Relaxed structures: PtCuAl3

One point defect at a time was put into strained PtCuAl3: Al vacancy (next to 6 Al, 3 Cu and 2 Pt); Pt vacancy. The perfect cell has 45 atoms. Its lattice was held, and the atoms relaxed.

A neutral Al vacancy (next to 6 Al, 3 Cu and 2 Pt) in PtCuAl3 (P3m1), under +2% of biaxial strain in the (0001) plane, 45-atom cell, relaxed in PBE:
{"group": "R3m", "cell": {"a": 12.974, "c": 15.095}, "sites": [["Al", "3a", 0, 0, 0.3227], ["Al", "3a", 0, 0, 0.6567], ["Al", "9b", 0.1044, 0.2088, 0.8979], ["Al", "9b", 0.1096, 0.5548, 0.2289], ["Al", "9b", 0.1103, 0.2207, 0.2279], ["Al", "9b", 0.2188, 0.1094, 0.1163], ["Al", "9b", 0.2214, 0.1107, 0.7867], ["Al", "9b", 0.2221, 0.4442, 0.1204], ["Al", "18c", 0.0026, 0.3386, 0.6574], ["Cu", "9b", 0.1072, 0.5536, 0.3917], ["Cu", "9b", 0.1077, 0.5539, 0.7265], ["Cu", "9b", 0.1108, 0.5554, 0.0577], ["Pt", "3a", 0, 0, 0.159], ["Pt", "3a", 0, 0, 0.4915], ["Pt", "3a", 0, 0, 0.8194], ["Pt", "18c", 0.0011, 0.3335, 0.4922]]}

A neutral Pt vacancy in PtCuAl3 (P3m1), under +2% of biaxial strain in the (0001) plane, 45-atom cell, relaxed in PBE:
{"group": "R3m", "cell": {"a": 12.974, "c": 15.095}, "sites": [["Al", "3a", 0, 0, 0.3245], ["Al", "3a", 0, 0, 0.6688], ["Al", "3a", 0, 0, 0.9766], ["Al", "9b", 0.1086, 0.5543, 0.5623], ["Al", "9b", 0.111, 0.222, 0.5621], ["Al", "9b", 0.111, 0.222, 0.228], ["Al", "9b", 0.208, 0.104, 0.7867], ["Al", "9b", 0.222, 0.111, 0.4516], ["Al", "9b", 0.2221, 0.4443, 0.7841], ["Al", "18c", 0.0003, 0.3343, 0.9916], ["Cu", "9b", 0.1086, 0.5543, 0.0582], ["Cu", "9b", 0.1102, 0.2204, 0.725], ["Cu", "9b", 0.1105, 0.221, 0.0574], ["Pt", "3a", 0, 0, 0.1558], ["Pt", "3a", 0, 0, 0.4948], ["Pt", "18c", 0.0019, 0.3341, 0.4929]]}
